Relaxed structures: IrIn2

In IrIn2, a fraction x of the Ir atoms was replaced by Cu. Every composition used one cell of 12 atoms with 4 of these sites, and the atoms and the lattice relaxed.

IrIn2 (Fm-3m), relaxed in PBEsol (our DFT code):
{"group": "Fm-3m", "cell": {"a": 6.324}, "sites": [["In", "8c", 0.25, 0.25, 0.25], ["Ir", "4a", 0, 0, 0]]}

IrIn2 (Fm-3m), relaxed in LDA (VASP):
{"group": "Fm-3m", "cell": {"a": 6.279}, "sites": [["In", "8c", 0.25, 0.25, 0.25], ["Ir", "4a", 0, 0, 0]]}

IrIn2 (Fm-3m), relaxed in MS-PBEl (VASP):
{"group": "Fm-3m", "cell": {"a": 6.346}, "sites": [["In", "8c", 0.25, 0.25, 0.25], ["Ir", "4a", 0, 0, 0]]}

IrIn2 (Fm-3m), relaxed in r2SCAN+D3(BJ)-ATM+SOC (our DFT code):
{"group": "Fm-3m", "cell": {"a": 6.334}, "sites": [["In", "8c", 0.25, 0.25, 0.25], ["Ir", "4a", 0, 0, 0]]}

IrIn2 (Fm-3m), relaxed in HSE06 (our DFT code):
{"group": "Fm-3m", "cell": {"a": 6.349}, "sites": [["In", "8c", 0.25, 0.25, 0.25], ["Ir", "4a", 0, 0, 0]]}

CuIr3In8 (Pm-3m), relaxed in PBEsol (our DFT code):
{"group": "Pm-3m", "cell": {"a": 6.308}, "sites": [["Cu", "1a", 0, 0, 0], ["In", "8g", 0.2494, 0.2494, 0.2494], ["Ir", "3c", 0, 0.5, 0.5]]}

CuIr3In8 (Pm-3m), relaxed in r2SCAN+D3(BJ)-ATM+SOC (our DFT code):
{"group": "Pm-3m", "cell": {"a": 6.318}, "sites": [["Cu", "1a", 0, 0, 0], ["In", "8g", 0.2494, 0.2494, 0.2494], ["Ir", "3c", 0, 0.5, 0.5]]}

CuIr3In8 (Pm-3m), relaxed in HSE06 (our DFT code):
{"group": "Pm-3m", "cell": {"a": 6.347}, "sites": [["Cu", "1a", 0, 0, 0], ["In", "8g", 0.251, 0.251, 0.251], ["Ir", "3c", 0, 0.5, 0.5]]}

CuIrIn4 (P4/mmm), relaxed in PBEsol (our DFT code):
{"group": "P4/mmm", "cell": {"a": 4.449, "c": 6.299}, "sites": [["Cu", "1a", 0, 0, 0], ["In", "4i", 0, 0.5, 0.2494], ["Ir", "1d", 0.5, 0.5, 0.5]]}

CuIrIn4 (P4/mmm), relaxed in LDA (VASP):
{"group": "P4/mmm", "cell": {"a": 4.41, "c": 6.241}, "sites": [["Cu", "1a", 0, 0, 0], ["In", "4i", 0, 0.5, 0.2482], ["Ir", "1d", 0.5, 0.5, 0.5]]}

CuIrIn4 (P4/mmm), relaxed in MS-PBEl (VASP):
{"group": "P4/mmm", "cell": {"a": 4.471, "c": 6.331}, "sites": [["Cu", "1a", 0, 0, 0], ["In", "4i", 0, 0.5, 0.2506], ["Ir", "1d", 0.5, 0.5, 0.5]]}

CuIrIn4 (P4/mmm), relaxed in r2SCAN+D3(BJ)-ATM+SOC (our DFT code):
{"group": "P4/mmm", "cell": {"a": 4.456, "c": 6.307}, "sites": [["Cu", "1a", 0, 0, 0], ["In", "4i", 0, 0.5, 0.2495], ["Ir", "1d", 0.5, 0.5, 0.5]]}

CuIrIn4 (P4/mmm), relaxed in HSE06 (our DFT code):
{"group": "P4/mmm", "cell": {"a": 4.483, "c": 6.356}, "sites": [["Cu", "1a", 0, 0, 0], ["In", "4i", 0, 0.5, 0.2522], ["Ir", "1d", 0.5, 0.5, 0.5]]}

Cu3IrIn8 (Pm-3m), relaxed in PBEsol (our DFT code):
{"group": "Pm-3m", "cell": {"a": 6.28}, "sites": [["Cu", "3d", 0, 0, 0.5], ["In", "8g", 0.2495, 0.2495, 0.2495], ["Ir", "1b", 0.5, 0.5, 0.5]]}

Cu3IrIn8 (Pm-3m), relaxed in r2SCAN+D3(BJ)-ATM+SOC (our DFT code):
{"group": "Pm-3m", "cell": {"a": 6.285}, "sites": [["Cu", "3d", 0, 0, 0.5], ["In", "8g", 0.2492, 0.2492, 0.2492], ["Ir", "1b", 0.5, 0.5, 0.5]]}

Cu3IrIn8 (Pm-3m), relaxed in HSE06 (our DFT code):
{"group": "Pm-3m", "cell": {"a": 6.348}, "sites": [["Cu", "3d", 0, 0, 0.5], ["In", "8g", 0.2512, 0.2512, 0.2512], ["Ir", "1b", 0.5, 0.5, 0.5]]}

CuIn2 (Fm-3m), relaxed in r2SCAN (our DFT code):
{"group": "Fm-3m", "cell": {"a": 6.295}, "sites": [["Cu", "4a", 0, 0, 0], ["In", "8c", 0.25, 0.25, 0.25]]}

CuIn2 (Fm-3m), relaxed in LDA (VASP):
{"group": "Fm-3m", "cell": {"a": 6.185}, "sites": [["Cu", "4a", 0, 0, 0], ["In", "8c", 0.25, 0.25, 0.25]]}

CuIn2 (Fm-3m), relaxed in MS-PBEl (VASP):
{"group": "Fm-3m", "cell": {"a": 6.3}, "sites": [["Cu", "4a", 0, 0, 0], ["In", "8c", 0.25, 0.25, 0.25]]}

CuIn2 (Fm-3m), relaxed in r2SCAN+D3(BJ)-ATM+SOC (our DFT code):
{"group": "Fm-3m", "cell": {"a": 6.263}, "sites": [["Cu", "4a", 0, 0, 0], ["In", "8c", 0.25, 0.25, 0.25]]}

CuIn2 (Fm-3m), relaxed in HSE06 (our DFT code):
{"group": "Fm-3m", "cell": {"a": 6.341}, "sites": [["Cu", "4a", 0, 0, 0], ["In", "8c", 0.25, 0.25, 0.25]]}
